Computed properties of LaAgGa3 (I-4m2)

This crystal was derived from LaCuGa3 (I-4m2) by replacing Cu by Ag.

Structure relaxed by LDA in the program VASP. Relaxed separately: the machine-learned potential PET-MAD-S 1.6.

Computing times, on virtual CPUs of a shared server
Method | k-points | One run
LDA (VASP) | 9×9×9 | 1.9 min on 1 CPU
PET-MAD-S 1.6 | n/a | under 1 s on 1 CPU
One run is the wall time to compute the 5-atom cell from scratch, at fixed geometry with those k-points, plus any analysis of its bands, orbitals and charges, which differs between methods.

The density of states is a broadened average over interpolated bands, and can be 20% or more from the value at the Fermi level itself.

data_LaAgGa3
_symmetry_space_group_name_H-M 'I-4m2'
_symmetry_Int_Tables_number 119
_cell_length_a 4.253
_cell_length_b 4.253
_cell_length_c 10.634
_cell_angle_alpha 90
_cell_angle_beta 90
_cell_angle_gamma 90
loop_
_atom_site_label
_atom_site_fract_x
_atom_site_fract_y
_atom_site_fract_z
Ag1 0 0.5 0.25
Ga1 0 0 0.3853
Ga2 0.5 0 0.25
La1 0 0 0

Formation energy (eV/atom): LDA gives −0.562, PET-MAD-S 1.6 gives −0.579
Volume per atom (Å³): LDA gives 19.23, PET-MAD-S 1.6 gives 20.27
Bulk modulus (GPa): PET-MAD-S 1.6 gives 76
Density of states at E_F (states/eV per atom): LDA gives 0.26
Highest phonon at Γ (cm⁻¹): PET-MAD-S 1.6 gives 215

It has no band gap in LDA.

At 0 K, local-orbital PBE+D3 in the program CP2K finds no imaginary vibration at the zone centre.